Crystal record: Sc2TiGeC (P4/mmm)

Sc2TiGeC was derived from Sc2TiGaC (P4/mmm) by replacing Ga by Ge.

The geometry is from r2SCAN (our DFT code, 500 eV cutoff) under symmetry constraints. Values from the hybrid HSE06 (our DFT code) and PBEsol (our DFT code) follow a separate relaxation.

Computing times, on virtual CPUs of a shared AMD EPYC server
Method | k-points | One run
r2SCAN (our DFT code) | 8×8×9 | 29 s on 1 CPU
r2SCAN (VASP) | 8×8×9 | not given
PBEsol (our DFT code) | 8×8×9 | 21 s on 1 CPU
r2SCAN (our DFT code, second run) | 8×8×9 | 19 s on 1 CPU
TASK (VASP) | 8×8×9 | not given
HSE06 (our DFT code) | 7×7×7 | 60 s on 2 CPUs
One run is the wall time to compute the 5-atom cell from scratch, at fixed geometry with those k-points, plus any analysis of its bands, orbitals and charges, which differs between methods.

A machine-learned potential finds that this structure, once disturbed, distorts and gains at least 12 meV per atom. The formation energy's elemental references include diamond-cubic C. HSE06 tends to make a metal's bands too wide and its moments too large, so a GGA is often nearer to measurement. The density of states is a broadened average over interpolated bands, and can be 20% or more from the value at the Fermi level itself.

The crystal is tetragonal, P4/mmm (No. 123), with a = 4.416 Å, c = 4.173 Å. Its sites are C 1b (0, 0, 1/2); Sc 2e (0, 1/2, 1/2); Ti 1a (0, 0, 0); Ge 1c (1/2, 1/2, 0).

Formation energy (eV/atom): r2SCAN gives −0.794, HSE06 gives −0.756, PBEsol gives −0.740
Volume per atom (Å³): r2SCAN gives 16.28, HSE06 gives 16.14, PBEsol gives 15.88
Bulk modulus (GPa): HSE06 gives 129, PBEsol gives 127
Density of states at E_F (states/eV per atom): r2SCAN gives 0.66, HSE06 gives 0.53, PBEsol gives 0.66
Shear modulus (GPa): HSE06 gives 95, PBEsol gives 91
Debye temperature from elasticity (K): HSE06 gives 591, PBEsol gives 580

It has no band gap in r2SCAN, and the states at the Fermi level are mainly Ti d and Sc d. It has none in HSE06 either.

At 0 K, r2SCAN finds no imaginary vibration at the zone centre, though the machine-learned potential MACE-MPA-0 finds it unstable, with imaginary vibration in a supercell of 40 atoms (down to 84i cm⁻¹).